Relaxed structures: GeSi2C2Sn

One point defect at a time was put into GeSi2C2Sn: C vacancy (next to 3 Si and 1 Sn); C vacancy (next to 1 Si); Sn-on-Ge antisite. The perfect cell has 24 atoms. Its lattice was held, and the atoms relaxed.

GeSi2C2Sn (P3m1), relaxed in PBEsol (VASP):
{"group": "P3m1", "cell": {"a": 3.481, "c": 8.814}, "sites": [["C", "1a", 0, 0, 0.9989], ["C", "1c", "2/3", "1/3", 0.338], ["Ge", "1b", "1/3", "2/3", 0.6721], ["Si", "1b", "1/3", "2/3", 0.9409], ["Si", "1c", "2/3", "1/3", 0.5498], ["Sn", "1a", 0, 0, 0.2503]]}

A neutral C vacancy (next to 3 Si and 1 Sn) in GeSi2C2Sn (P3m1), 24-atom cell, relaxed in PBEsol (VASP):
{"group": "P3m1", "cell": {"a": 6.962, "c": 8.814}, "sites": [["C", "1b", "1/3", "2/3", 0.6563], ["C", "3d", 0.0032, 0.5016, 0.9982], ["C", "3d", 0.319, 0.1595, 0.67], ["Ge", "1c", "2/3", "1/3", 0.3379], ["Ge", "3d", 0.1646, 0.3292, 0.3143], ["Si", "1b", "1/3", "2/3", 0.4452], ["Si", "1c", "2/3", "1/3", 0.0591], ["Si", "3d", 0.1744, 0.3487, 0.0382], ["Si", "3d", 0.32, 0.16, 0.4598], ["Sn", "1a", 0, 0, 0.8224], ["Sn", "3d", 0.501, 0.0021, 0.7455]]}

A neutral C vacancy (next to 1 Si) in GeSi2C2Sn (P3m1), 24-atom cell, relaxed in PBEsol (VASP):
{"group": "P3m1", "cell": {"a": 6.962, "c": 8.814}, "sites": [["C", "1c", "2/3", "1/3", 0.9993], ["C", "3d", 0.0012, 0.5006, 0.6606], ["C", "3d", 0.1669, 0.3338, 0.9995], ["Ge", "1b", "1/3", "2/3", 0.3258], ["Ge", "3d", 0.3125, 0.1563, 0.3292], ["Si", "1a", 0, 0, 0.5009], ["Si", "1b", "1/3", "2/3", 0.0551], ["Si", "3d", 0.3312, 0.1656, 0.056], ["Si", "3d", 0.5018, 0.0036, 0.4506], ["Sn", "1c", "2/3", "1/3", 0.7467], ["Sn", "3d", 0.1566, 0.3132, 0.7408]]}

A neutral Sn-on-Ge antisite in GeSi2C2Sn (P3m1), 24-atom cell, relaxed in PBEsol (VASP):
{"group": "P3m1", "cell": {"a": 6.962, "c": 8.814}, "sites": [["C", "1b", "1/3", "2/3", 0.0062], ["C", "1c", "2/3", "1/3", 0.6594], ["C", "3d", 0.1686, 0.3373, 0.6672], ["C", "3d", 0.3371, 0.1685, 0.9978], ["Ge", "3d", 0.5014, 0.0028, 0.3261], ["Si", "1a", 0, 0, 0.0418], ["Si", "1c", "2/3", "1/3", 0.4493], ["Si", "3d", 0.1757, 0.3515, 0.4577], ["Si", "3d", 0.5008, 0.0016, 0.0573], ["Sn", "1a", 0, 0, 0.3215], ["Sn", "1b", "1/3", "2/3", 0.7588], ["Sn", "3d", 0.3351, 0.1676, 0.7482]]}
